Crystal record: Ga2AlP2Sb (Imm2)

This crystal was derived from Ga2AlAs2Sb (Imm2; itself made from GaAs by substitution) by replacing As by P.

Structure relaxed by PBEsol in a DFT program. Also run on that structure: the hybrid HSEsol. Relaxed separately: the machine-learned potential PET-MAD-S 1.6 and r2SCAN.

Computing times, on virtual CPUs of a shared Intel Xeon (Granite Rapids) server
Method | k-points | One run
PBEsol | 6×6×6 | 82 s on 1 CPU
r2SCAN | 6×6×6 | 37 s on 1 CPU
HSEsol | 4×4×4 | 2.6 min on 2 CPUs
PET-MAD-S 1.6 | n/a | under 1 s on 1 CPU
One run is the wall time to compute the 6-atom cell from scratch, at fixed geometry with those k-points, plus any analysis of its bands, orbitals and charges, which differs between methods.

The formation energy's elemental references include orthorhombic P.

Band gap (eV): PBEsol gives 0.69, HSEsol gives 1.39, r2SCAN gives 1.08
Formation energy (eV/atom): PBEsol gives −0.277, PET-MAD-S 1.6 gives −0.401, r2SCAN gives −0.400
Volume per atom (Å³): PBEsol gives 22.83, PET-MAD-S 1.6 gives 22.99, r2SCAN gives 23.02
Bulk modulus (GPa): PET-MAD-S 1.6 gives 68
Harmonic-mean electron mass (m_e): r2SCAN gives 0.226
Harmonic-mean hole mass (m_e): r2SCAN gives 0.21
Shear modulus (GPa): PET-MAD-S 1.6 gives 40
Highest TO phonon at Γ (cm⁻¹): PBEsol gives 407, PET-MAD-S 1.6 gives 407, r2SCAN gives 409

In PBEsol the gap is direct; the valence edge is mainly Sb p and P p.

At 0 K, PBEsol finds no imaginary vibration at the zone centre.

The crystal is orthorhombic (Imm2). Its primitive cell in fractional coordinates:
a, b, c = 4.013, 4.011, 8.973 Å; α, β, γ = 77.09°, 102.92°, 90°
Al 0.6538 0.3462 0.3077
Ga 0.9995 0.0005 0.999
Ga 0.346 0.654 0.6921
P 0.4228 0.0772 0.8456
P 0.0769 0.4231 0.1538
Sb 0.7509 0.7491 0.5018

Al has 2 P at 2.40 and 2 Sb at 2.60 Å.